Relaxed structures: NbV4Pt5

The amount of Fe in NbV4Pt5 was varied, by putting it in place of one Pt atom (site 3 of 3) in cells of 20 and 10 atoms. In each cell the atoms and the lattice relaxed.

NbV4Pt5 (P4/mmm), relaxed in r2SCAN+SOC:
{"group": "P4/mmm", "cell": {"a": 2.706, "c": 19.676}, "sites": [["Nb", "1a", 0, 0, 0], ["Pt", "1d", 0.5, 0.5, 0.5], ["Pt", "2h", 0.5, 0.5, 0.1089], ["Pt", "2h", 0.5, 0.5, 0.304], ["V", "2g", 0, 0, 0.2055], ["V", "2g", 0, 0, 0.4019]]}

NbV4Pt5 (P4/mmm), relaxed in HSE06:
{"group": "P4/mmm", "cell": {"a": 2.692, "c": 19.663}, "sites": [["Nb", "1a", 0, 0, 0], ["Pt", "1d", 0.5, 0.5, 0.5], ["Pt", "2h", 0.5, 0.5, 0.108], ["Pt", "2h", 0.5, 0.5, 0.3037], ["V", "2g", 0, 0, 0.2053], ["V", "2g", 0, 0, 0.4017]]}

Fe substituting for Pt (site 3 of 3) in NbV4Pt5 (P4/mmm), 10% Fe, relaxed in r2SCAN:
20
Lattice="-2.7058 2.7058 0 -2.7058 -2.7058 0 2.7058 0 19.4043" pbc="T T T"
Nb -2.706 0 0.059
Nb 0 0 0.059
Pt -1.353 -1.353 2.189
Pt -1.353 1.353 2.182
V -2.706 0 4.109
V 0 0 4.109
Fe -1.353 -1.353 5.905
Pt -1.353 1.353 5.894
V -2.706 0 7.674
V 0 0 7.674
Pt -1.353 -1.353 9.64
Pt -1.353 1.353 9.627
V -2.706 0 11.551
V 0 0 11.551
Pt -1.353 -1.353 13.474
Pt -1.353 1.353 13.478
V -2.706 0 15.417
V 0 0 15.417
Pt -1.353 -1.353 17.321
Pt -1.353 1.353 17.312

Fe substituting for Pt (site 3 of 3) in NbV4Pt5 (P4/mmm), 10% Fe, relaxed in PBEsol:
20
Lattice="-2.6906 2.6906 0 -2.6906 -2.6906 0 2.6906 0 19.2967" pbc="T T T"
Nb -2.691 0 0.056
Nb 0 0 0.056
Pt -1.345 -1.345 2.173
Pt -1.345 1.345 2.167
V -2.691 0 4.082
V 0 0 4.082
Fe -1.345 -1.345 5.875
Pt -1.345 1.345 5.861
V -2.691 0 7.634
V 0 0 7.634
Pt -1.345 -1.345 9.588
Pt -1.345 1.345 9.576
V -2.691 0 11.489
V 0 0 11.489
Pt -1.345 -1.345 13.4
Pt -1.345 1.345 13.405
V -2.691 0 15.332
V 0 0 15.332
Pt -1.345 -1.345 17.223
Pt -1.345 1.345 17.216

Fe substituting for Pt (site 3 of 3) in NbV4Pt5 (P4/mmm), 10% Fe, relaxed in r2SCAN+SOC:
20
Lattice="-2.7033 2.7033 0 -2.7033 -2.7033 0 2.7033 0 19.4017" pbc="T T T"
Nb -2.703 0 0.057
Nb 0 0 0.057
Pt -1.352 -1.352 2.188
Pt -1.352 1.352 2.181
V -2.703 0 4.109
V 0 0 4.109
Fe -1.352 -1.352 5.905
Pt -1.352 1.352 5.894
V -2.703 0 7.674
V 0 0 7.674
Pt -1.352 -1.352 9.639
Pt -1.352 1.352 9.628
V -2.703 0 11.55
V 0 0 11.55
Pt -1.352 -1.352 13.472
Pt -1.352 1.352 13.477
V -2.703 0 15.414
V 0 0 15.414
Pt -1.352 -1.352 17.317
Pt -1.352 1.352 17.309

Fe substituting for Pt (site 3 of 3) in NbV4Pt5 (P4/mmm), 20% Fe, relaxed in r2SCAN:
10
Lattice="2.7137 0 0 0 2.7137 0 0 0 18.9595" pbc="T T T"
Nb 0 0 0.134
Pt 1.357 1.357 2.261
V 0 0 4.187
Fe 1.357 1.357 5.871
V 0 0 7.301
Pt 1.357 1.357 9.273
V 0 0 11.195
Pt 1.357 1.357 13.099
V 0 0 15.05
Pt 1.357 1.357 16.948

Fe substituting for Pt (site 3 of 3) in NbV4Pt5 (P4/mmm), 20% Fe, relaxed in PBEsol:
10
Lattice="2.6988 0 0 0 2.6988 0 0 0 18.8528" pbc="T T T"
Nb 0 0 0.133
Pt 1.349 1.349 2.242
V 0 0 4.163
Fe 1.349 1.349 5.811
V 0 0 7.263
Pt 1.349 1.349 9.234
V 0 0 11.137
Pt 1.349 1.349 13.032
V 0 0 14.97
Pt 1.349 1.349 16.852

Fe substituting for Pt (site 3 of 3) in NbV4Pt5 (P4/mmm), 20% Fe, relaxed in r2SCAN+SOC:
10
Lattice="2.7117 0 0 0 2.7117 0 0 0 18.9545" pbc="T T T"
Nb 0 0 0.132
Pt 1.356 1.356 2.258
V 0 0 4.184
Fe 1.356 1.356 5.869
V 0 0 7.301
Pt 1.356 1.356 9.274
V 0 0 11.193
Pt 1.356 1.356 13.097
V 0 0 15.045
Pt 1.356 1.356 16.942

Fe substituting for Pt (site 3 of 3) in NbV4Pt5 (P4/mmm), 20% Fe, relaxed in HSE06:
10
Lattice="2.7005 0 0 0 2.7005 0 0 0 18.9246" pbc="T T T"
Nb 0 0 0.133
Pt 1.35 1.35 2.24
V 0 0 4.174
Fe 1.35 1.35 5.91
V 0 0 7.267
Pt 1.35 1.35 9.238
V 0 0 11.171
Pt 1.35 1.35 13.076
V 0 0 15.021
Pt 1.35 1.35 16.931
